Relaxed structures: BiSb3Se3Te3

In BiSb3Se3Te3, one Sb atom in 9 (site 1 of 3) was replaced by Ti or Zn. All runs used one cell of 30 atoms, in which the atoms and the lattice relaxed.

Ti substituting for Sb (site 1 of 3) in BiSb3Se3Te3 (Cm), 1 in 9, spin-polarized, relaxed in PBE+D3(BJ) (VASP):
30
Lattice="-6.2465 3.6102 -0.0012 0.0033 -7.2147 -0.0012 2.0865 1.2047 19.2379" pbc="T T T"
Sb -4.162 -2.403 1.69
Sb 0.001 -2.399 1.697
Sb -2.077 1.201 1.697
Te -2.08 -1.201 3.424
Te 0.003 -4.809 3.453
Te -4.163 2.407 3.453
Se -2.077 -3.605 6.006
Se -4.16 0.004 6.006
Se 0.001 0.001 6.006
Bi -4.157 -2.4 7.588
Bi 0.003 -2.402 7.592
Bi -2.079 1.203 7.592
Te 0.005 -4.809 9.716
Te -2.08 -1.201 9.713
Te -4.162 2.409 9.716
Sb -2.076 -3.605 11.741
Sb -4.16 0.004 11.741
Sb 0.004 0.002 11.74
Se -4.156 -2.399 13.21
Se 0.004 -2.408 13.209
Se -2.084 1.208 13.209
Te 0.01 -4.992 15.854
Te -1.92 -1.109 15.855
Te -4.318 2.505 15.854
Sb -2.073 -3.608 17.363
Sb -4.161 0.009 17.363
Ti 0.001 0.001 17.662
Se 0.002 -2.188 19.081
Se -1.894 1.095 19.081
Se 1.905 1.1 19.078

Zn substituting for Sb (site 1 of 3) in BiSb3Se3Te3 (Cm), 1 in 9, relaxed in PBE+D3(BJ) (VASP):
30
Lattice="-6.229 3.6306 0.0196 0.0297 -7.2097 0.0196 1.9752 1.1404 19.2378" pbc="T T T"
Sb -4.139 -2.39 1.719
Sb 0.013 -2.429 1.66
Sb -2.097 1.226 1.66
Te -2.091 -1.207 3.431
Te 0.012 -4.814 3.465
Te -4.163 2.418 3.465
Se -2.139 -3.646 6.029
Se -4.227 -0.029 6.029
Se -0.079 -0.046 6.009
Bi -4.199 -2.424 7.628
Bi -0.055 -2.44 7.606
Bi -2.141 1.172 7.606
Te -0.033 -4.831 9.756
Te -2.121 -1.225 9.765
Te -4.2 2.387 9.756
Sb -2.092 -3.612 11.796
Sb -4.175 -0.006 11.796
Sb -0.033 -0.019 11.757
Se -4.152 -2.397 13.298
Se -0.025 -2.403 13.266
Se -2.093 1.18 13.266
Te -0.061 -4.869 15.793
Te -4.247 2.381 15.793
Te -2.024 -1.169 15.919
Zn 0.064 0.037 17.266
Sb -2.121 -3.639 17.473
Sb -4.213 -0.018 17.473
Se 1.741 1.005 19.073
Se -0.083 -2.406 19.221
Se -2.125 1.131 19.221
